Crystal record: LiBSe2 (R3m)

The starting structure is that of ZnTe (F-43m), with Zn replaced by equal parts of Li and B and Te replaced by Se in one ordered arrangement.

The geometry is from PBE (GPAW, 450 eV cutoff) under symmetry constraints. Values from the machine-learned potential MACE-MPA-0, r2SCAN (GPAW) and PBE+D3(BJ) (VASP) follow a separate relaxation.

Computing times, on virtual CPUs of a shared server
Method | k-points | One run
PBE (GPAW) | 11×11×11 | 2.2 min on 2 CPUs
PBE+D3(BJ) (VASP) | 11×11×11 | not given
r2SCAN (GPAW) | 11×11×11 | 2.6 min on 8 CPUs
MACE-MPA-0 | n/a | under 1 s on 1 CPU
One run is the wall time to compute the 4-atom cell from scratch, at fixed geometry with those k-points, plus any analysis of its bands, orbitals and charges, which differs between methods.

The crystal is trigonal (R3m). Its primitive cell in fractional coordinates:
a, b, c = 3.606, 3.606, 6.909 Å; α, β, γ = 90°, 105.13°, 120°
Li 0.4975 0.2487 0.7462
B 0.5225 0.7612 0.2837
Se 0.7155 0.8577 0.5732
Se 0.7646 0.3823 0.1468

Li has 4 Se at 2.37 to 2.64 Å; B has 4 Se at 1.91 to 2.27 Å.

Property | PBE | MACE-MPA-0 | r2SCAN | PBE+D3(BJ)
Band gap (eV) | 0.00 | n/a | 0.26 | n/a
Formation energy (eV/atom) | −0.304 | −0.308 | n/a | −0.330
Volume per atom (Å³) | 18.55 | 18.68 | 18.21 | 17.62
Highest TO phonon at Γ (cm⁻¹) | 765 | 664 | n/a | 793

It has no band gap in PBE.

At 0 K, PBE finds no imaginary vibration at the zone centre, though PBE in the program VASP finds it unstable against strain.